Monoclinic CsVOBr4 from first principles

This crystal was built from CsVOCl4 (C2) by replacing Cl by Br.

r2SCAN: meta-GGA DFT (our DFT code), gave the structure
HSE06: hybrid DFT (VASP), relaxed for itself
PBEsol: plane-wave DFT (our DFT code), relaxed for itself
PET-OMAD-S: machine-learned potential, relaxed for itself

Computing times, on virtual CPUs of a shared AMD EPYC server
Method | k-points | One run
r2SCAN (our DFT code) | 5×5×4 | 64 s on 1 CPU
PBEsol (our DFT code) | 5×5×4 | 46 s on 1 CPU
r2SCAN+D3(BJ)-ATM (our DFT code) | 5×5×4 | 43 s on 1 CPU
mBEEF (VASP) | 5×5×4 | not given
N12-SX (VASP) | 3×3×2 | not given
HSE06 (VASP) | 3×3×2 | not given
PET-OMAD-S | n/a | under 1 s on 1 CPU
One run is the wall time to compute the 7-atom cell from scratch, at fixed geometry with those k-points, plus any analysis of its bands, orbitals and charges, which differs between methods. Semilocal runs correct the energies, forces and stresses of N12-SX (VASP) and HSE06 (VASP) for a coarse k-mesh, and a single run's time leaves them out.

The formation energy's elemental references include the Br2 molecule. The HSE06 k-mesh is coarse, which can put its gap about 0.05 eV off.

Property | Method and value
Band gap (eV) | r2SCAN gives 0.92, HSE06 gives 1.95, PBEsol gives 0.64
Formation energy (eV/atom) | r2SCAN gives −1.645, HSE06 gives −1.525, PBEsol gives −1.492
Volume per atom (Å³) | r2SCAN gives 32.20, HSE06 gives 34.96, PBEsol gives 30.62, PET-OMAD-S gives 30.37
Bulk modulus (GPa) | PBEsol gives 8, PET-OMAD-S gives 8
Shear modulus (GPa) | PBEsol gives 4, PET-OMAD-S gives 4
Debye temperature from elasticity (K) | PBEsol gives 107, PET-OMAD-S gives 106

In r2SCAN the gap is nearly direct; the valence edge is mainly Br p; the conduction edge is mainly V d.

At 0 K, r2SCAN finds no imaginary vibration at the zone centre.

data_CsVOBr4
_symmetry_space_group_name_H-M 'C2'
_symmetry_Int_Tables_number 5
_cell_length_a 12.007
_cell_length_b 5.405
_cell_length_c 7.381
_cell_angle_alpha 90
_cell_angle_beta 109.77
_cell_angle_gamma 90
loop_
_atom_site_label
_atom_site_fract_x
_atom_site_fract_y
_atom_site_fract_z
O1 0 0.1206 0.5
Br1 0.1442 0.5154 0.3514
Br2 0.3469 0.008 0.1896
V1 0 0.4097 0.5
Cs1 0 0.0079 0